Fe2SbSe (P-6m2)

Fe2SbSe was modelled from Cr2SbTe (P-6m2) by replacing Cr by Fe, then replacing Te by Se.

How was it computed?
We optimised the atoms and lattice with plane-wave PBEsol in GPAW, keeping the symmetry. We then ran the hybrid HSE06 (VASP) and r2SCAN (VASP) on the result. For comparison we relaxed it with the machine-learned potential MACE-MPA-0.

Computing times, on virtual CPUs of a shared Intel Xeon server
Method | k-points | One run
PBEsol (GPAW) | 11×11×8 | 81 s on 4 CPUs
r2SCAN (VASP) | 11×11×8 | not given
HSE06 (VASP) | 6×6×4 | not given
MACE-MPA-0 | n/a | under 1 s on 1 CPU
One run is the wall time to compute the 4-atom cell from scratch, at fixed geometry with those k-points, plus any analysis of its bands, orbitals and charges, which differs between methods.

The density of states is a broadened average over interpolated bands, and can be 20% or more from the value at the Fermi level itself. The spins were started parallel, and another order may lie lower.

Where are the atoms?
The crystal is hexagonal (P-6m2). Its primitive cell in fractional coordinates:
a, b, c = 3.826, 3.826, 4.92 Å; α, β, γ = 90°, 90°, 120°
Fe 0 0 0.7621
Fe 0 0 0.2379
Sb 0.6667 0.3333 0.5
Se 0.3333 0.6667 0

What does the calculation predict?
Property | Method and value
Formation energy (eV/atom) | PBEsol gives −0.028, MACE-MPA-0 gives 0.029
Spin moment per atom (μB) | PBEsol gives 0.60, HSE06 gives 1.14, r2SCAN gives 1.08
Volume per atom (Å³) | PBEsol gives 15.60, MACE-MPA-0 gives 16.43
Bulk modulus (GPa) | MACE-MPA-0 gives 76
Density of states within 0.4 eV of E_F (states/eV per atom) | PBEsol gives 1.00, r2SCAN gives 0.87

It has no band gap in PBEsol, and the states at the Fermi level are mainly Fe d.

What is known of its stability?
At 0 K, MACE-MPA-0 finds no imaginary vibration in a supercell of 32 atoms.